Monoclinic Ge2SeS2 from first principles

Ge2SeS2 was modelled from Ge2TeS2 (Cc) by replacing Te by Se.

The geometry is from PBEsol (our DFT code, 420 eV cutoff) under symmetry constraints. Single-point runs followed with the hybrid DD-RSH-CAM (VASP).

Computing times, on virtual CPUs of a shared AMD EPYC server
Method | k-points | One run
PBEsol (our DFT code) | 4×4×5 | 54 s on 1 CPU
DD-RSH-CAM (VASP) | 2×2×3 | not given
One run is the wall time to compute the 10-atom cell from scratch, at fixed geometry with those k-points, plus any analysis of its bands, orbitals and charges, which differs between methods. One run of DD-RSH-CAM (VASP) leaves out the run for its permittivity.

The cell's proportions changed by 37% as it relaxed. The DD-RSH-CAM k-mesh misses a band edge, which was reached by a step of 0.15 eV along the PBEsol bands. The formation energy's elemental references include the S8 molecule. DD-RSH-CAM is a range-separated dielectric-dependent hybrid on PBE, with full exact exchange at short range and a share 1/ε∞ at long range. Its range is here the published mean, and isn't fitted. By the cell's electronic permittivity in r2SCAN, 1/ε∞ is 16.8%.

The crystal is monoclinic, Cc (No. 9), with a = 7.245 Å, b = 15.160 Å, c = 6.043 Å, β = 117.5°. Its sites are S 4a (0.161, 0.3906, 0.256), 4a (0.141, 0.1958, 0.943); Ge 4a (0.487, 0.4307, 0.487), 4a (0.297, 0.2464, 0.375); Se 4a (0.110, 0.0686, 0.430).

At 0 K, PBEsol finds no imaginary vibration at the zone centre.

Property | Method and value
Band gap (eV) | PBEsol gives 1.41, DD-RSH-CAM gives 2.55
Formation energy (eV/atom) | PBEsol gives −0.206
Volume per atom (Å³) | PBEsol gives 29.44
Mean static permittivity | PBEsol gives 9.7
Bulk modulus (GPa) | PBEsol gives 8
Harmonic-mean electron mass (m_e) | PBEsol gives 1.150
Harmonic-mean hole mass (m_e) | PBEsol gives 0.70
Mean electronic permittivity | PBEsol gives 6.68

In PBEsol the gap is indirect; the conduction edge is mainly S p, Ge s and Ge p. PBEsol+D3(BJ) in the program GPAW has no result, as its relaxation didn't settle in 14 steps. Local-orbital LDA in the program SIESTA has no result, as its relaxation didn't settle in 14 steps.